Crystal record: ZrWMn4 (F-43m)

ZrWMn4 was derived from TiWMn4 (F-43m) by replacing Ti by Zr.

The geometry is from r2SCAN (VASP, 500 eV cutoff) under symmetry constraints. Single-point runs followed with the hybrid HSE06 (VASP) and RPA@r2SCAN (VASP). Values from PBEsol (GPAW) follow a separate relaxation.

Computing times, on virtual CPUs of a shared AMD EPYC server
Method | k-points | One run
r2SCAN (VASP) | 9×9×9 | not given
r2SCAN (GPAW) | 9×9×9 | 4.1 min on 2 CPUs
PBEsol (GPAW) | 9×9×9 | 2.1 min on 2 CPUs
MS2 (VASP) | 9×9×9 | not given
r2SCAN-L (VASP) | 9×9×9 | not given
HSE06 (VASP) | 8×8×8 | not given
RPA@r2SCAN (VASP) | n/a | not given
One run is the wall time to compute the 6-atom cell from scratch, at fixed geometry with those k-points, plus any analysis of its bands, orbitals and charges, which differs between methods. HSE06 (VASP) takes its exact exchange from every second k-point along each axis. The RPA's time for a cell covers about twenty starts of its program, on the primitive cell and several k-meshes, which count as one run.

The properties listed below are for a state with no moment on Mn. The formation energy's elemental references include antiferromagnetic fcc Mn. The RPA's numerical error is about 5 meV per atom in a crystal with a clear gap and 15 in one without, or at times three times that, so it doesn't resolve smaller differences. Its formation energies count from magnetic elements whose own energies can be 0.1 to 0.2 eV per atom off. HSE06 tends to make a metal's bands too wide and its moments too large, so a GGA is often nearer to measurement. The density of states is a broadened average over interpolated bands, and can be 20% or more from the value at the Fermi level itself.

Property | Method and value
Formation energy (eV/atom) | r2SCAN gives 0.244, PBEsol gives −0.123, RPA@r2SCAN gives −0.095
Volume per atom (Å³) | r2SCAN gives 13.05, PBEsol gives 12.90
Density of states at E_F (states/eV per atom) | r2SCAN gives 1.50, HSE06 gives 0.66, PBEsol gives 1.66

It has no band gap in r2SCAN, and the states at the Fermi level are mainly Mn d. It has none in HSE06 either.

At 0 K, the machine-learned potential SevenNet-l3i5 finds no imaginary vibration in a supercell of 48 atoms. In r2SCAN it is unstable against its elements.

Cubic, F-43m (No. 216), with a = 6.792 Å
Zr 4a (0, 0, 0)
Mn 16e (0.126, 0.126, 0.626)
W 4c (1/4, 1/4, 1/4)